Relaxed structures: LiTaO3

In LiTaO3, one Li atom in 14 was replaced by Zn or Hg. All runs used one cell of 70 atoms, in which the atoms and the lattice relaxed.

Zn substituting for Li in LiTaO3 (R3c), 1 in 14, relaxed in r2SCAN:
{"group": "R3", "cell": {"a": 13.623, "c": 13.818}, "sites": [["Li", "3a", 0, 0, 0.7817], ["Li", "9b", 0.0474, 0.8096, 0.947], ["Li", "9b", 0.0486, 0.8114, 0.4463], ["Li", "9b", 0.1444, 0.4302, 0.281], ["Li", "9b", 0.1444, 0.4289, 0.7822], ["O", "9b", 0.0025, 0.3498, 0.0708], ["O", "9b", 0.0186, 0.6763, 0.2373], ["O", "9b", 0.0287, 0.1268, 0.4011], ["O", "9b", 0.0376, 0.4575, 0.5693], ["O", "9b", 0.0377, 0.4854, 0.2366], ["O", "9b", 0.0506, 0.1606, 0.7368], ["O", "9b", 0.0622, 0.1399, 0.0707], ["O", "9b", 0.0664, 0.4859, 0.9037], ["O", "9b", 0.1248, 0.747, 0.7372], ["O", "9b", 0.1331, 0.105, 0.5692], ["O", "9b", 0.1334, 0.076, 0.9039], ["O", "9b", 0.146, 0.7796, 0.0699], ["O", "9b", 0.1585, 0.7593, 0.403], ["O", "9b", 0.1593, 0.1038, 0.2361], ["Ta", "3a", 0, 0, 0.499], ["Ta", "3a", 0, 0, 0.9995], ["Ta", "9b", 0.0484, 0.8098, 0.6647], ["Ta", "9b", 0.0495, 0.8079, 0.1631], ["Ta", "9b", 0.1383, 0.4247, 0.9975], ["Ta", "9b", 0.1449, 0.4296, 0.4981], ["Zn", "3a", 0, 0, 0.2776]]}

Zn substituting for Li in LiTaO3 (R3c), 1 in 14, relaxed in PBE:
{"group": "R3", "cell": {"a": 13.764, "c": 13.933}, "sites": [["Li", "3a", 0, 0, 0.7808], ["Li", "9b", 0.0475, 0.8097, 0.9457], ["Li", "9b", 0.0486, 0.8114, 0.4452], ["Li", "9b", 0.1445, 0.4305, 0.28], ["Li", "9b", 0.1445, 0.4289, 0.781], ["O", "9b", 0.0033, 0.3512, 0.0711], ["O", "9b", 0.0197, 0.6775, 0.2378], ["O", "9b", 0.0277, 0.1267, 0.402], ["O", "9b", 0.0365, 0.4855, 0.2371], ["O", "9b", 0.0374, 0.4563, 0.5697], ["O", "9b", 0.0514, 0.162, 0.7372], ["O", "9b", 0.0628, 0.1392, 0.0709], ["O", "9b", 0.0674, 0.4868, 0.9041], ["O", "9b", 0.1234, 0.7464, 0.7376], ["O", "9b", 0.132, 0.105, 0.5698], ["O", "9b", 0.1333, 0.0748, 0.9042], ["O", "9b", 0.1469, 0.781, 0.0703], ["O", "9b", 0.1591, 0.7586, 0.4035], ["O", "9b", 0.16, 0.1046, 0.2364], ["Ta", "3a", 0, 0, 0.4988], ["Ta", "3a", 0, 0, 0.9995], ["Ta", "9b", 0.0483, 0.8099, 0.6647], ["Ta", "9b", 0.0497, 0.8079, 0.1629], ["Ta", "9b", 0.1382, 0.4251, 0.9973], ["Ta", "9b", 0.1449, 0.4296, 0.4981], ["Zn", "3a", 0, 0, 0.2758]]}

Hg substituting for Li in LiTaO3 (R3c), 1 in 14, spin-polarized, relaxed in r2SCAN:
{"group": "R3", "cell": {"a": 13.76, "c": 13.826}, "sites": [["Hg", "3a", 0, 0, 0.7528], ["Li", "3a", 0, 0, 0.2174], ["Li", "9b", 0.0467, 0.2357, 0.3834], ["Li", "9b", 0.0525, 0.2389, 0.8862], ["Li", "9b", 0.1403, 0.7139, 0.7192], ["Li", "9b", 0.1444, 0.7166, 0.2164], ["O", "9b", 0.0075, 0.6914, 0.4347], ["O", "9b", 0.0156, 0.3334, 0.2626], ["O", "9b", 0.0277, 0.8968, 0.4292], ["O", "9b", 0.0335, 0.5529, 0.2637], ["O", "9b", 0.0436, 0.5905, 0.6021], ["O", "9b", 0.055, 0.9228, 0.0975], ["O", "9b", 0.0665, 0.5745, 0.9316], ["O", "9b", 0.0718, 0.8777, 0.7692], ["O", "9b", 0.1219, 0.3788, 0.7576], ["O", "9b", 0.1305, 0.0261, 0.5918], ["O", "9b", 0.1393, 0.0646, 0.9301], ["O", "9b", 0.1535, 0.3719, 0.098], ["O", "9b", 0.1569, 0.4038, 0.4284], ["O", "9b", 0.1619, 0.0503, 0.263], ["Ta", "3a", 0, 0, 0.5003], ["Ta", "3a", 0, 0, 0], ["Ta", "9b", 0.0449, 0.2407, 0.6652], ["Ta", "9b", 0.0497, 0.2377, 0.1649], ["Ta", "9b", 0.1377, 0.7162, 0.5031], ["Ta", "9b", 0.145, 0.7138, 0.0003]]}

Hg substituting for Li in LiTaO3 (R3c), 1 in 14, spin-polarized, relaxed in PBE:
{"group": "R3", "cell": {"a": 13.902, "c": 13.951}, "sites": [["Hg", "3a", 0, 0, 0.7523], ["Li", "3a", 0, 0, 0.2177], ["Li", "9b", 0.0463, 0.2351, 0.3837], ["Li", "9b", 0.0527, 0.2389, 0.8866], ["Li", "9b", 0.1405, 0.7139, 0.7195], ["Li", "9b", 0.1445, 0.717, 0.2165], ["O", "9b", 0.0088, 0.6927, 0.4346], ["O", "9b", 0.0169, 0.3343, 0.2627], ["O", "9b", 0.0265, 0.8967, 0.4289], ["O", "9b", 0.0328, 0.5514, 0.2636], ["O", "9b", 0.043, 0.5913, 0.6021], ["O", "9b", 0.0563, 0.9241, 0.0974], ["O", "9b", 0.0679, 0.5752, 0.9315], ["O", "9b", 0.0716, 0.8773, 0.7694], ["O", "9b", 0.1206, 0.3781, 0.7579], ["O", "9b", 0.1302, 0.025, 0.5913], ["O", "9b", 0.1388, 0.065, 0.9304], ["O", "9b", 0.1536, 0.3707, 0.0979], ["O", "9b", 0.158, 0.4049, 0.4283], ["O", "9b", 0.1635, 0.0513, 0.2629], ["Ta", "3a", 0, 0, 0.5], ["Ta", "3a", 0, 0, 0.9997], ["Ta", "9b", 0.0447, 0.2403, 0.6652], ["Ta", "9b", 0.0495, 0.2377, 0.1648], ["Ta", "9b", 0.1378, 0.7165, 0.5032], ["Ta", "9b", 0.1448, 0.7136, 0.0002]]}
